Crystal record: W2S3Te (Pmc21)

The starting structure is that of WS2 (P6_3/mmc), with 1/4 of the S replaced by Te in one ordered arrangement.

Method
We optimised the atoms and lattice with plane-wave PBE+D3(BJ) in VASP, keeping the symmetry. We then ran the hybrid HSE06@PBE (GPAW) on the result. For comparison we relaxed it with the machine-learned potential PET-OMat-S+D3(BJ).

Computing times, on virtual CPUs of a shared server
Method | k-points | One run
PBE+D3(BJ) (VASP) | 7×4×2 | not given
r2SCAN+rVV10 (VASP) | 7×4×2 | not given
HSE06@PBE (GPAW) | 4×2×1 | 93 s on 2 CPUs
PET-OMat-S+D3(BJ) | n/a | under 1 s on 1 CPU
One run is the wall time to compute the 12-atom cell from scratch, at fixed geometry with those k-points, plus any analysis of its bands, orbitals and charges, which differs between methods.

Spin-orbit coupling is left out of the properties listed below, though the crystal holds Te and W. The formation energy's elemental references include the S8 molecule.

Structure
data_W2S3Te
_symmetry_space_group_name_H-M 'Pmc21'
_symmetry_Int_Tables_number 26
_cell_length_a 3.239
_cell_length_b 5.569
_cell_length_c 12.805
_cell_angle_alpha 90
_cell_angle_beta 90
_cell_angle_gamma 90
loop_
_atom_site_label
_atom_site_fract_x
_atom_site_fract_y
_atom_site_fract_z
S1 0.5 0.1646 0.6223
S2 0.5 0.1646 0.8655
S3 0 0.3353 0.1264
Te1 0 0.3365 0.3972
W1 0.5 0.1642 0.2443
W2 0 0.6742 0.2443

Properties
Property | PBE+D3(BJ) | HSE06@PBE | PET-OMat-S+D3(BJ)
Band gap (eV) | 0.76 | 1.18 | n/a
Formation energy (eV/atom) | −0.703 | n/a | −0.717
Volume per atom (Å³) | 19.24 | n/a | 19.48
Mean static permittivity | 13.4 | n/a | n/a
Bulk modulus (GPa) | 59 | n/a | 57

In PBE+D3(BJ) the gap is indirect; the valence edge is mainly W d and S p; the conduction edge is mainly W d.

Stability
At 0 K, PBE+D3(BJ) finds no imaginary vibration at the zone centre.